Relaxed structures: LiAcSbH

One point defect at a time was put into LiAcSbH: Ac vacancy; Li interstitial; Ac interstitial. The perfect cell has 32 atoms. Its lattice was held, and the atoms relaxed.

LiAcSbH (P3m1), relaxed in BEEF-vdW (VASP):
{"group": "P3m1", "cell": {"a": 4.607, "c": 4.639}, "sites": [["Ac", "1b", "1/3", "2/3", 0.5322], ["H", "1a", 0, 0, 0.5678], ["Li", "1a", 0, 0, 0.9879], ["Sb", "1c", "2/3", "1/3", 0.0439]]}

LiAcSbH (P3m1), relaxed in r2SCAN+D4 (our DFT code):
{"group": "P3m1", "cell": {"a": 4.584, "c": 4.62}, "sites": [["Ac", "1b", "1/3", "2/3", 0.5323], ["H", "1a", 0, 0, 0.5625], ["Li", "1a", 0, 0, 0.9951], ["Sb", "1c", "2/3", "1/3", 0.0418]]}

A neutral Ac vacancy in LiAcSbH (P3m1), 32-atom cell, spin-polarized, relaxed in r2SCAN (our DFT code):
{"group": "P3m1", "cell": {"a": 9.196, "c": 9.286}, "sites": [["Ac", "1b", "1/3", "2/3", 0.7725], ["Ac", "3d", 0.3211, 0.1606, 0.7729], ["Ac", "3d", 0.3301, 0.1651, 0.2687], ["H", "1c", "2/3", "1/3", 0.275], ["H", "1c", "2/3", "1/3", 0.8537], ["H", "3d", 0.1516, 0.3032, 0.2512], ["H", "3d", 0.1663, 0.3326, 0.7988], ["Li", "1c", "2/3", "1/3", 0.0451], ["Li", "1c", "2/3", "1/3", 0.4864], ["Li", "3d", 0.1703, 0.3405, 0.032], ["Li", "3d", 0.206, 0.412, 0.4245], ["Sb", "1a", 0, 0, 0.0205], ["Sb", "1a", 0, 0, 0.5178], ["Sb", "3d", 0.504, 0.0079, 0.0153], ["Sb", "3d", 0.5048, 0.0097, 0.533]]}

A neutral Ac vacancy in LiAcSbH (P3m1), 32-atom cell, spin-polarized, relaxed in PBEsol (our DFT code):
{"group": "P3m1", "cell": {"a": 9.113, "c": 9.014}, "sites": [["Ac", "1b", "1/3", "2/3", 0.771], ["Ac", "3d", 0.3242, 0.1621, 0.7688], ["Ac", "3d", 0.3359, 0.1679, 0.266], ["H", "1c", "2/3", "1/3", 0.2838], ["H", "1c", "2/3", "1/3", 0.8008], ["H", "3d", 0.1495, 0.299, 0.2565], ["H", "3d", "1/6", "1/3", 0.7894], ["Li", "1c", "2/3", "1/3", 0.0043], ["Li", "1c", "2/3", "1/3", 0.4993], ["Li", "3d", 0.1707, 0.3414, 0.0383], ["Li", "3d", 0.1785, 0.3571, 0.4614], ["Sb", "1a", 0, 0, 0.0172], ["Sb", "1a", 0, 0, 0.5163], ["Sb", "3d", 0.5018, 0.0037, 0.0151], ["Sb", "3d", 0.5026, 0.0051, 0.5271]]}

A neutral Ac vacancy in LiAcSbH (P3m1), 32-atom cell, spin-polarized, relaxed in BEEF-vdW (VASP):
{"group": "P3m1", "cell": {"a": 9.215, "c": 9.277}, "sites": [["Ac", "1a", 0, 0, 0.7808], ["Ac", "3d", 0.0015, 0.5008, 0.2708], ["Ac", "3d", 0.5031, 0.0062, 0.7794], ["H", "1b", "1/3", "2/3", 0.2946], ["H", "1b", "1/3", "2/3", 0.8054], ["H", "3d", 0.3341, 0.1671, 0.8085], ["H", "3d", 0.3669, 0.1834, 0.2513], ["Li", "1b", "1/3", "2/3", 0.0012], ["Li", "1b", "1/3", "2/3", 0.5001], ["Li", "3d", 0.2334, 0.1167, 0.4041], ["Li", "3d", 0.3278, 0.1639, 0.0337], ["Sb", "1c", "2/3", "1/3", 0.0241], ["Sb", "1c", "2/3", "1/3", 0.5233], ["Sb", "3d", 0.1683, 0.3366, 0.5357], ["Sb", "3d", 0.1683, 0.3367, 0.0268]]}

A neutral Ac vacancy in LiAcSbH (P3m1), 32-atom cell, spin-polarized, relaxed in r2SCAN+D4 (our DFT code):
{"group": "P3m1", "cell": {"a": 9.169, "c": 9.24}, "sites": [["Ac", "1a", 0, 0, 0.7734], ["Ac", "3d", 0.5014, 0.0028, 0.2692], ["Ac", "3d", 0.5058, 0.0116, 0.7735], ["H", "1b", "1/3", "2/3", 0.2761], ["H", "1b", "1/3", "2/3", 0.849], ["H", "3d", 0.334, 0.167, 0.7999], ["H", "3d", 0.3631, 0.1816, 0.2506], ["Li", "1b", "1/3", "2/3", 0.0414], ["Li", "1b", "1/3", "2/3", 0.4875], ["Li", "3d", 0.2518, 0.1259, 0.422], ["Li", "3d", 0.3263, 0.1632, 0.0326], ["Sb", "1c", "2/3", "1/3", 0.021], ["Sb", "1c", "2/3", "1/3", 0.5183], ["Sb", "3d", 0.1701, 0.3402, 0.0169], ["Sb", "3d", 0.1712, 0.3425, 0.5332]]}

A neutral Li interstitial in LiAcSbH (P3m1), 32-atom cell, relaxed in r2SCAN (our DFT code):
{"group": "P3m1", "cell": {"a": 9.196, "c": 9.286}, "sites": [["Ac", "1c", "2/3", "1/3", 0.2635], ["Ac", "1c", "2/3", "1/3", 0.7661], ["Ac", "3d", 0.173, 0.3459, 0.26], ["Ac", "3d", 0.173, 0.346, 0.7718], ["H", "1a", 0, 0, 0.2286], ["H", "1a", 0, 0, 0.8047], ["H", "3d", 0.5003, 0.0006, 0.7808], ["H", "3d", 0.5005, 0.0009, 0.2801], ["Li", "1a", 0, 0, 0.016], ["Li", "1a", 0, 0, 0.4065], ["Li", "1a", 0, 0, 0.6273], ["Li", "3d", 0.5007, 0.0014, 0.4992], ["Li", "3d", 0.5019, 0.0039, 0.999], ["Sb", "1b", "1/3", "2/3", 0.0192], ["Sb", "1b", "1/3", "2/3", 0.5197], ["Sb", "3d", 0.321, 0.1605, 0.5183], ["Sb", "3d", 0.3362, 0.1681, 0.0185]]}

A neutral Li interstitial in LiAcSbH (P3m1), 32-atom cell, relaxed in BEEF-vdW (VASP):
{"group": "P3m1", "cell": {"a": 9.215, "c": 9.277}, "sites": [["Ac", "1c", "2/3", "1/3", 0.2633], ["Ac", "1c", "2/3", "1/3", 0.7655], ["Ac", "3d", 0.173, 0.346, 0.2599], ["Ac", "3d", 0.173, 0.3461, 0.7717], ["H", "1a", 0, 0, 0.2276], ["H", "1a", 0, 0, 0.8066], ["H", "3d", 0.5004, 0.0008, 0.7818], ["H", "3d", 0.5006, 0.0012, 0.2823], ["Li", "1a", 0, 0, 0.0162], ["Li", "1a", 0, 0, 0.4059], ["Li", "1a", 0, 0, 0.6291], ["Li", "3d", 0.5009, 0.0017, 0.4978], ["Li", "3d", 0.5021, 0.0041, 0.996], ["Sb", "1b", "1/3", "2/3", 0.0195], ["Sb", "1b", "1/3", "2/3", 0.5202], ["Sb", "3d", 0.3211, 0.1606, 0.5186], ["Sb", "3d", 0.3363, 0.1682, 0.0188]]}

A neutral Li interstitial in LiAcSbH (P3m1), 32-atom cell, relaxed in r2SCAN+D4 (our DFT code):
{"group": "P3m1", "cell": {"a": 9.169, "c": 9.24}, "sites": [["Ac", "1c", "2/3", "1/3", 0.2639], ["Ac", "1c", "2/3", "1/3", 0.766], ["Ac", "3d", 0.1729, 0.3459, 0.2602], ["Ac", "3d", 0.173, 0.3459, 0.7718], ["H", "1a", 0, 0, 0.2283], ["H", "1a", 0, 0, 0.8049], ["H", "3d", 0.5004, 0.0008, 0.7789], ["H", "3d", 0.5005, 0.0011, 0.2785], ["Li", "1a", 0, 0, 0.016], ["Li", "1a", 0, 0, 0.4062], ["Li", "1a", 0, 0, 0.6274], ["Li", "3d", 0.5007, 0.0015, 0.5013], ["Li", "3d", 0.5019, 0.0039, 0.001], ["Sb", "1b", "1/3", "2/3", 0.0188], ["Sb", "1b", "1/3", "2/3", 0.5193], ["Sb", "3d", 0.3211, 0.1605, 0.5181], ["Sb", "3d", 0.3362, 0.1681, 0.0182]]}

A neutral Ac interstitial in LiAcSbH (P3m1), 32-atom cell, relaxed in r2SCAN (our DFT code):
33
Lattice="0 0 9.2862 9.1957 0 0 -4.5978 7.9637 0" pbc="T T T"
Sb 2.273 1.27 0.079
Sb -0.133 5.436 0.081
H 5.408 0.548 1.492
Ac -3.146 6.222 1.948
Ac 4.643 2.913 2.109
Ac 2.477 6.667 2.11
Ac -0.071 2.693 2.242
H 2.267 4.043 2.327
H 9.084 0.114 2.486
H 6.87 3.943 2.489
Ac -0.716 7.631 2.764
Li 2.251 4.038 4.27
Li 9.151 0.067 4.453
Sb 6.709 1.298 4.481
Li 6.86 4.026 4.454
Sb 4.491 5.327 4.682
Sb 2.214 1.465 4.789
Sb 0 5.288 4.785
Li 4.588 0.077 5.429
H 9.166 0.032 6.932
Ac -0.019 2.724 6.872
Ac 4.504 2.745 6.867
H 6.84 4.062 6.931
Ac 2.259 6.63 6.866
Ac -2.406 6.656 6.888
H 4.547 0.052 7.113
H 2.162 3.986 7.152
Li 9.149 0.045 8.817
Li 6.844 4.04 8.815
Sb 4.366 5.256 8.887
Li 4.707 0.144 8.995
Sb 7.007 1.471 9.071
Li 2.098 3.947 9.055

A neutral Ac interstitial in LiAcSbH (P3m1), 32-atom cell, relaxed in PBEsol (our DFT code):
33
Lattice="0 0 9.0142 9.1125 0 0 -4.5563 7.8917 0" pbc="T T T"
Sb 2.252 1.254 0.064
Sb -0.135 5.389 0.064
H 5.434 0.586 1.406
Ac -3.112 6.177 1.945
Ac 4.614 2.898 2.049
Ac 2.469 6.612 2.05
Ac -0.086 2.661 2.189
H 2.245 4.006 2.181
H 9 0.132 2.41
H 6.823 3.904 2.409
Ac -0.664 7.587 2.642
Li 2.219 3.991 4.156
Sb 6.644 1.285 4.335
Li 9.041 0.061 4.417
Li 6.783 3.974 4.416
Sb 2.182 1.44 4.612
Sb -0.007 5.235 4.613
Sb 4.424 5.265 4.57
Li 4.543 0.071 5.259
H 9.063 0.037 6.66
Ac 0.001 2.711 6.679
Ac 4.447 2.699 6.671
H 6.773 4.004 6.66
Ac -2.379 6.598 6.677
Ac 2.214 6.567 6.671
H 4.481 0.036 6.919
H 2.164 3.959 6.935
Li 9.061 0.033 8.587
Li 6.768 4.004 8.588
Sb 4.335 5.213 8.618
Li 4.668 0.144 8.714
Sb 6.939 1.456 8.79
Li 2.091 3.918 8.891

A neutral Ac interstitial in LiAcSbH (P3m1), 32-atom cell, relaxed in BEEF-vdW (VASP):
33
Lattice="0 0 9.2771 9.2149 0 0 -4.6075 7.9804 0" pbc="T T T"
Sb 2.279 1.269 0.083
Sb -0.139 5.449 0.084
H 5.422 0.552 1.467
Ac -3.147 6.247 1.939
Ac 4.653 2.933 2.097
Ac 2.492 6.675 2.098
Ac -0.071 2.699 2.238
H 2.271 4.053 2.324
H 9.107 0.122 2.507
H 6.893 3.96 2.501
Ac -0.696 7.66 2.773
Li 2.261 4.043 4.241
Li 9.163 0.063 4.44
Li 6.876 4.035 4.431
Sb 6.72 1.302 4.478
Sb 4.5 5.337 4.68
Sb 2.208 1.468 4.78
Sb 0.005 5.29 4.779
Li 4.595 0.071 5.445
H 9.182 0.031 6.931
Ac -0.022 2.73 6.865
Ac 4.511 2.744 6.858
H 6.85 4.067 6.935
Ac 2.259 6.646 6.859
Ac -2.412 6.667 6.878
H 4.553 0.049 7.123
H 2.16 3.989 7.165
Li 9.171 0.039 8.799
Li 6.846 4.05 8.802
Sb 4.369 5.264 8.873
Li 4.722 0.142 8.982
Sb 7.027 1.476 9.064
Li 2.096 3.954 9.051

A neutral Ac interstitial in LiAcSbH (P3m1), 32-atom cell, relaxed in r2SCAN+D4 (our DFT code):
33
Lattice="0 0 9.24 9.1688 0 0 -4.5844 7.9404 0" pbc="T T T"
Sb 2.265 1.266 0.076
Sb -0.133 5.419 0.076
H 5.397 0.549 1.477
Ac -3.136 6.208 1.941
Ac 4.631 2.905 2.1
Ac 2.47 6.649 2.101
Ac -0.073 2.685 2.235
H 2.259 4.031 2.304
H 9.056 0.117 2.478
H 6.852 3.933 2.478
Ac -0.709 7.612 2.747
Li 2.246 4.024 4.247
Li 9.122 0.066 4.445
Li 6.84 4.016 4.445
Sb 6.693 1.297 4.461
Sb 4.475 5.311 4.662
Sb 2.206 1.461 4.759
Sb 0.005 5.271 4.757
Li 4.576 0.076 5.402
Ac -0.018 2.717 6.839
Ac 4.489 2.733 6.834
Ac 2.249 6.611 6.834
H 9.137 0.033 6.886
H 6.82 4.047 6.886
Ac -2.397 6.637 6.853
H 4.531 0.05 7.079
H 2.157 3.973 7.118
Li 9.121 0.043 8.773
Li 6.821 4.028 8.773
Sb 4.352 5.24 8.841
Li 4.692 0.142 8.947
Sb 6.985 1.466 9.026
Li 2.093 3.935 9.023
